Relaxed structures: CdS

Biaxial strain was applied to CdS in the (110) plane. Positive strain is tensile. The atoms and the rest of the lattice relaxed, so that the only stress is the imposed one.

CdS (F-43m), +0.75% biaxial strain in the (110) plane, relaxed in PBEsol (Quantum ESPRESSO):
{"group": "Imm2", "cell": {"a": 4.086, "b": 4.149, "c": 5.867}, "sites": [["Cd", "2a", 0, 0, 0.9983], ["S", "2b", 0, 0.5, 0.7517]]}

CdS (F-43m), +0.75% biaxial strain in the (110) plane, relaxed in LDA (VASP):
{"group": "Imm2", "cell": {"a": 4.05, "b": 4.113, "c": 5.817}, "sites": [["Cd", "2a", 0, 0, 0.0017], ["S", "2b", 0, 0.5, 0.2483]]}

CdS (F-43m), +1.5% biaxial strain in the (110) plane, relaxed in PBEsol (Quantum ESPRESSO):
{"group": "Imm2", "cell": {"a": 4.056, "b": 4.179, "c": 5.911}, "sites": [["Cd", "2a", 0, 0, 0.9968], ["S", "2b", 0, 0.5, 0.7532]]}

CdS (F-43m), +1.5% biaxial strain in the (110) plane, relaxed in LDA (VASP):
{"group": "Imm2", "cell": {"a": 4.019, "b": 4.144, "c": 5.86}, "sites": [["Cd", "2a", 0, 0, 0.0033], ["S", "2b", 0, 0.5, 0.2467]]}

CdS (F-43m), +2.25% biaxial strain in the (110) plane, relaxed in PBEsol (Quantum ESPRESSO):
{"group": "Imm2", "cell": {"a": 4.027, "b": 4.21, "c": 5.954}, "sites": [["Cd", "2a", 0, 0, 0.9954], ["S", "2b", 0, 0.5, 0.7546]]}

CdS (F-43m), +2.25% biaxial strain in the (110) plane, relaxed in LDA (VASP):
{"group": "Imm2", "cell": {"a": 3.988, "b": 4.175, "c": 5.904}, "sites": [["Cd", "2a", 0, 0, 0.0048], ["S", "2b", 0, 0.5, 0.2452]]}

CdS (F-43m), +2.25% biaxial strain in the (110) plane, other dimensions held, relaxed in PBEsol (Quantum ESPRESSO):
{"group": "Imm2", "cell": {"a": 4.118, "b": 4.21, "c": 5.954}, "sites": [["Cd", "2a", 0, 0, 0.9978], ["S", "2b", 0, 0.5, 0.7522]]}

CdS (F-43m), +2.25% biaxial strain in the (110) plane, other dimensions held, relaxed in LDA (VASP):
{"group": "Imm2", "cell": {"a": 4.083, "b": 4.175, "c": 5.904}, "sites": [["Cd", "2a", 0, 0, 0.0022], ["S", "2b", 0, 0.5, 0.2478]]}
